W3VS2Se6 (P3m1)

This crystal was modelled from W3MoS2Se6 (P3m1; itself made from WSe2 by substitution) by replacing Mo by V.

GPAW relaxed the cell in PBE+D3(BJ), with GPAW's PBE PAW data sets, plane waves to 550 eV, Gaussian smearing of 0.1 eV, D3(BJ) dispersion.

Computing times, on virtual CPUs of a shared server
Method | k-points | One run
PBE+D3(BJ) (GPAW) | 12×12×1 | 3.2 min on 8 CPUs
One run is the wall time to compute the 12-atom cell from scratch, at fixed geometry with those k-points, plus any analysis of its bands, orbitals and charges, which differs between methods.

The density of states is a broadened average over interpolated bands, and can be 20% or more from the value at the Fermi level itself. The formation energy's elemental references include the S8 molecule. The spins were started parallel, and another order may lie lower.

The crystal is trigonal (P3m1). Its primitive cell in fractional coordinates:
a, b, c = 3.246, 3.246, 25.032 Å; α, β, γ = 90°, 90°, 120°
S 0.3333 0.6667 0.1918
S 0 0 0.4394
Se 0.3333 0.6667 0.5574
Se 0 0 0.8062
Se 0.3333 0.6667 0.686
Se 0 0 0.9418
Se 0.3333 0.6667 0.0625
Se 0 0 0.3101
V 0 0 0.6216
W 0.3333 0.6667 0.8741
W 0 0 0.1307
W 0.3333 0.6667 0.3784

Property | PBE+D3(BJ)
Formation energy (eV/atom) | −0.689
Spin moment per atom (μB) | 0.07
Volume per atom (Å³) | 19.04
Density of states within 0.4 eV of E_F (states/eV per atom) | 0.14

It has no band gap in PBE+D3(BJ), and the states at the Fermi level are mainly V d.